Hg2Ga (P-62m)

This crystal was modelled from Ag2Ga (P-62m) by replacing Ag by Hg.

Method
We optimised the atoms and lattice with plane-wave PBEsol in VASP, keeping the symmetry. For comparison we relaxed it with the machine-learned potential PET-OMat-S.

Computing times, on virtual CPUs of a shared server
Method | k-points | One run
PBEsol (VASP) | 5×5×11 | 2.1 min on 2 CPUs
SCAN (VASP) | 5×5×11 | 8 min on 2 CPUs
PET-OMat-S | n/a | under 1 s on 1 CPU
One run is the wall time to compute the 9-atom cell from scratch, at fixed geometry with those k-points, plus any analysis of its bands, orbitals and charges, which differs between methods.

The density of states is a broadened average over interpolated bands, and can be 20% or more from the value at the Fermi level itself.

Structure
The crystal is hexagonal (P-62m). Its primitive cell in extended XYZ format, in Å:
9
Lattice="8.3204 0 0 -4.1602 7.2057 0 0 0 3.2942" pbc="T T T"
Ga 4.16 2.402 0
Ga 0 4.804 0
Ga 0 0 1.647
Hg 2.379 0 0
Hg 2.971 5.146 0
Hg -1.189 2.06 0
Hg -2.559 4.433 1.647
Hg 1.601 2.773 1.647
Hg 5.118 0 1.647

Properties
Method | Formation energy (eV/atom) | Volume per atom (Å³) | Bulk modulus (GPa) | Density of states at E_F (states/eV per atom)
PBEsol | 0.049 | 21.94 | n/a | 0.37
PET-OMat-S | 0.069 | 24.69 | 27 | n/a

It has no band gap in PBEsol, and the states at the Fermi level are mainly Hg p, Ga p and Hg s.

Stability
At 0 K, PET-OMat-S finds a vibration that is very soft or unstable. In PBEsol it is unstable against its elements.